Computed properties of PbSi5 (P2/m)

This crystal was derived from SnSi5 (P2/m; itself made from Si by substitution) by replacing Sn by Pb.

Method
PBE: plane-wave DFT (VASP), gave the structure
PET-OMAD-S: machine-learned potential, relaxed for itself

Computing times, on virtual CPUs of a shared server
Method | k-points | One run
PBE (VASP) | 5×8×3 | 5.3 min on 1 CPU
PET-OMAD-S | n/a | under 1 s on 1 CPU
One run is the wall time to compute the 12-atom cell from scratch, at fixed geometry with those k-points, plus any analysis of its bands, orbitals and charges, which differs between methods.

The density of states is a broadened average over interpolated bands, and can be 20% or more from the value at the Fermi level itself.

Structure
The crystal is monoclinic, P2/m (No. 10), with a = 5.712 Å, b = 4.007 Å, c = 12.126 Å, β = 90.3°. Its sites are Si 2n (0.360, 1/2, 0.2770), 2m (0.131, 0, 0.2642), 2m (0.075, 0, 0.9087), 2n (0.371, 1/2, 0.5759), 2m (0.131, 0, 0.5793); Pb 2n (0.631, 1/2, 0.1024).

Stability
At 0 K, PET-OMAD-S finds no imaginary vibration in a supercell of 48 atoms. In PBE it is unstable against its elements.

Properties
Formation energy (eV/atom): PBE gives 0.206, PET-OMAD-S gives 0.193
Volume per atom (Å³): PBE gives 23.12, PET-OMAD-S gives 22.57
Bulk modulus (GPa): PET-OMAD-S gives 71
Density of states within 0.4 eV of E_F (states/eV per atom): PBE gives 0.10

It has no band gap in PBE.